Computed properties of RbKLu2P2O (I4mm)

RbKLu2P2O was built from RbKSc2As2O (I4mm) by replacing As by P, then replacing Sc by Lu.

Method
We optimised the atoms and lattice with plane-wave r2SCAN in VASP, keeping the symmetry. We then ran the hybrid HSE06 (VASP) on the result. For comparison we relaxed it with PBEsol (VASP).

Computing times, on virtual CPUs of a shared AMD EPYC server
Method | k-points | One run
r2SCAN (VASP) | 9×9×9 | 4.8 min on 6 CPUs
PBEsol (VASP) | 9×9×9 | 4.6 min on 2 CPUs
HSE06 (VASP) | 5×5×5 | 58 min on 16 CPUs
One run is the wall time to compute the 7-atom cell from scratch, at fixed geometry with those k-points, plus any analysis of its bands, orbitals and charges, which differs between methods.

The formation energy's elemental references include orthorhombic P.

Structure
data_RbKLu2P2O
_symmetry_space_group_name_H-M 'I4mm'
_symmetry_Int_Tables_number 107
_cell_length_a 4.516
_cell_length_b 4.516
_cell_length_c 17.028
_cell_angle_alpha 90
_cell_angle_beta 90
_cell_angle_gamma 90
loop_
_atom_site_label
_atom_site_fract_x
_atom_site_fract_y
_atom_site_fract_z
O1 0 0 0.8143
K1 0 0 0.6375
Lu1 0 0.5 0.3156
P1 0 0 0.4197
P2 0 0 0.2112
Rb1 0 0 0.0022

Properties
Method | Band gap (eV) | Formation energy (eV/atom) | Volume per atom (Å³) | Harmonic-mean hole mass (m_e)
r2SCAN | 0.42 | −1.702 | 24.80 | 1.11
HSE06 | 0.92 | n/a | n/a | n/a
PBEsol | 0.00 | −1.508 | 24.14 | n/a

In r2SCAN the gap is indirect; the valence edge is mainly P p; the conduction edge is mainly Lu d. The machine-learned potential SevenNet-0 has no result, as it relaxes the parent to another structure.